Relaxed structures: VFe2Ni

One point defect at a time was put into VFe2Ni: Ni vacancy; H interstitial. The perfect cell has 32 atoms. Its lattice was held, and the atoms relaxed.

VFe2Ni (P4/mmm), spin-polarized, relaxed in r2SCAN (doubtful):
{"group": "P4/mmm", "cell": {"a": 3.604, "c": 3.578}, "sites": [["Fe", "2e", 0, 0.5, 0.5], ["Ni", "1c", 0.5, 0.5, 0], ["V", "1a", 0, 0, 0]]}

VFe2Ni (P4/mmm), spin-polarized, relaxed in PBEsol (doubtful):
{"group": "P4/mmm", "cell": {"a": 3.532, "c": 3.496}, "sites": [["Fe", "2e", 0, 0.5, 0.5], ["Ni", "1c", 0.5, 0.5, 0], ["V", "1a", 0, 0, 0]]}

A neutral Ni vacancy in VFe2Ni (P4/mmm), 32-atom cell, spin-polarized, relaxed in r2SCAN (doubtful):
{"group": "I4/mmm", "cell": {"a": 7.207, "c": 14.31}, "sites": [["Fe", "16n", 0, 0.2493, 0.3739], ["Fe", "16n", 0, 0.2501, 0.1239], ["Ni", "2a", 0, 0, 0], ["Ni", "4c", 0, 0.5, 0], ["Ni", "4d", 0, 0.5, 0.25], ["Ni", "4e", 0, 0, 0.2503], ["V", "8f", 0.25, 0.25, 0.25], ["V", "8h", 0.24, 0.24, 0.5]]}

A neutral Ni vacancy in VFe2Ni (P4/mmm), 32-atom cell, spin-polarized, relaxed in PBEsol (doubtful):
{"group": "I4/mmm", "cell": {"a": 7.063, "c": 13.984}, "sites": [["Fe", "16n", 0, 0.2473, 0.1249], ["Fe", "16n", 0, 0.2508, 0.3762], ["Ni", "2b", 0, 0, 0.5], ["Ni", "4c", 0, 0.5, 0], ["Ni", "4d", 0, 0.5, 0.25], ["Ni", "4e", 0, 0, 0.2508], ["V", "8f", 0.25, 0.25, 0.25], ["V", "8h", 0.2398, 0.2398, 0]]}

A neutral H interstitial in VFe2Ni (P4/mmm), 32-atom cell, spin-polarized, relaxed in r2SCAN (doubtful):
{"group": "I4/mmm", "cell": {"a": 7.207, "c": 14.31}, "sites": [["Fe", "8i", 0, 0.2493, 0], ["Fe", "8j", 0, 0.2552, 0.5], ["Fe", "16n", 0, 0.2502, 0.2503], ["H", "2b", 0, 0, 0.5], ["Ni", "4e", 0, 0, 0.1255], ["Ni", "4e", 0, 0, 0.3742], ["Ni", "8g", 0, 0.5, 0.1254], ["V", "16m", 0.2492, 0.2492, 0.1254]]}

A neutral H interstitial in VFe2Ni (P4/mmm), 32-atom cell, spin-polarized, relaxed in PBEsol (doubtful):
{"group": "I4/mmm", "cell": {"a": 7.063, "c": 13.984}, "sites": [["Fe", "8i", 0, 0.2547, 0], ["Fe", "8j", 0, 0.2496, 0.5], ["Fe", "16n", 0, 0.2502, 0.2499], ["H", "2a", 0, 0, 0], ["Ni", "4e", 0, 0, 0.1269], ["Ni", "4e", 0, 0, 0.3747], ["Ni", "8g", 0, 0.5, 0.1254], ["V", "16m", 0.2491, 0.2491, 0.3745]]}
